Relaxed structures: Y3PtPd2In3

Films of Y3PtPd2In3 with (10-10) faces were cut to different thicknesses. Each has the bulk's composition, and bare surfaces. Indices refer to the conventional cell of the ordered crystal (P-62m). The in-plane lattice was held at the bulk's, and all atoms relaxed.

Y3PtPd2In3 (P-62m), relaxed in PBEsol:
{"group": "P-62m", "cell": {"a": 7.586, "c": 3.827}, "sites": [["In", "3g", 0, 0.2622, 0.5], ["Pd", "2d", "1/3", "2/3", 0.5], ["Pt", "1a", 0, 0, 0], ["Y", "3f", 0, 0.5964, 0]]}

The (10-10) surface of Y3PtPd2In3 (P-62m), 6.6 Å film, relaxed in r2SCAN:
9
Lattice="7.6531 0 0 0 3.8684 0 0 0 18.3034" pbc="T T F"
Y 5.399 0 6.702
Pd 7.626 1.934 7.144
In 2.787 1.934 7.264
Y 0.809 0 9.152
Pt 3.852 0 9.152
In 5.805 1.934 9.152
In 2.787 1.934 11.039
Pd 7.626 1.934 11.159
Y 5.399 0 11.602

The (10-10) surface of Y3PtPd2In3 (P-62m), 6.6 Å film, relaxed in PBEsol:
9
Lattice="7.5858 0 0 0 3.8274 0 0 0 18.3034" pbc="T T F"
Y 5.372 0 6.717
Pd 7.557 1.914 7.143
In 2.755 1.914 7.28
Y 0.773 0 9.152
Pt 3.819 0 9.152
In 5.761 1.914 9.152
In 2.755 1.914 11.023
Pd 7.557 1.914 11.16
Y 5.372 0 11.586

The (10-10) surface of Y3PtPd2In3 (P-62m), 13.1 Å film, relaxed in r2SCAN:
18
Lattice="7.6531 0 0 0 3.8684 0 0 0 24.8731" pbc="T T F"
Y 5.36 0 6.685
In 2.77 1.934 7.126
Pd 7.59 1.934 7.111
Y 0.791 0 9.094
Pt 3.82 0 9.068
In 5.805 1.934 9.238
In 2.869 1.934 10.838
Pd 0.042 1.934 11.31
Y 5.391 0 11.844
Y 1.565 0 13.029
Pd 3.868 1.934 13.563
In 6.696 1.934 14.036
In 1.979 1.934 15.636
Y 4.617 0 15.779
Pt 7.647 0 15.805
In 6.597 1.934 17.747
Pd 3.764 1.934 17.762
Y 1.534 0 18.188

The (10-10) surface of Y3PtPd2In3 (P-62m), 13.1 Å film, relaxed in PBEsol:
18
Lattice="7.5858 0 0 0 3.8274 0 0 0 24.8731" pbc="T T F"
Y 5.343 0 6.738
Pd 7.524 1.914 7.149
In 2.737 1.914 7.167
Y 0.771 0 9.129
Pt 3.782 0 9.086
In 5.761 1.914 9.271
In 2.837 1.914 10.855
Pd 0.04 1.914 11.328
Y 5.341 0 11.846
Y 1.548 0 13.027
Pd 3.832 1.914 13.545
In 6.63 1.914 14.018
In 1.968 1.914 15.602
Y 4.564 0 15.744
Pt 7.575 0 15.787
Pd 3.731 1.914 17.725
In 6.53 1.914 17.706
Y 1.55 0 18.135

The (10-10) surface of Y3PtPd2In3 (P-62m), 19.7 Å film, relaxed in r2SCAN:
27
Lattice="7.6531 0 0 0 3.8684 0 0 0 31.4428" pbc="T T F"
Y 5.342 0 6.665
In 2.748 1.934 7.114
Pd 7.571 1.934 7.077
Pt 3.809 0 9.048
Y 0.77 0 9.07
In 5.798 1.934 9.209
In 2.841 1.934 10.805
Pd 0.028 1.934 11.286
Y 5.386 0 11.803
Y 1.565 0 13.039
Pd 3.861 1.934 13.529
In 6.7 1.934 13.983
Pt 0.025 0 15.721
Y 4.608 0 15.721
In 2.016 1.934 15.721
In 6.7 1.934 17.46
Pd 3.861 1.934 17.914
Y 1.565 0 18.404
Y 5.386 0 19.64
Pd 0.028 1.934 20.157
In 2.841 1.934 20.638
In 5.798 1.934 22.233
Y 0.77 0 22.373
Pt 3.809 0 22.395
In 2.748 1.934 24.329
Pd 7.571 1.934 24.366
Y 5.342 0 24.778

The (10-10) surface of Y3PtPd2In3 (P-62m), 19.7 Å film, relaxed in PBEsol:
27
Lattice="7.5858 0 0 0 3.8274 0 0 0 31.4428" pbc="T T F"
Y 5.331 0 6.742
Pd 7.509 1.914 7.142
In 2.721 1.914 7.181
Y 0.752 0 9.133
Pt 3.773 0 9.091
In 5.754 1.914 9.27
In 2.81 1.914 10.851
Pd 0.027 1.914 11.332
Y 5.332 0 11.835
Y 1.551 0 13.067
Pd 3.822 1.914 13.545
In 6.631 1.914 13.991
Pt 0.02 0 15.721
Y 4.564 0 15.721
In 2.006 1.914 15.721
In 6.631 1.914 17.452
Pd 3.822 1.914 17.898
Y 1.551 0 18.376
Y 5.332 0 19.608
Pd 0.027 1.914 20.111
In 2.81 1.914 20.592
In 5.754 1.914 22.173
Y 0.752 0 22.31
Pt 3.773 0 22.352
In 2.721 1.914 24.262
Pd 7.509 1.914 24.301
Y 5.331 0 24.701
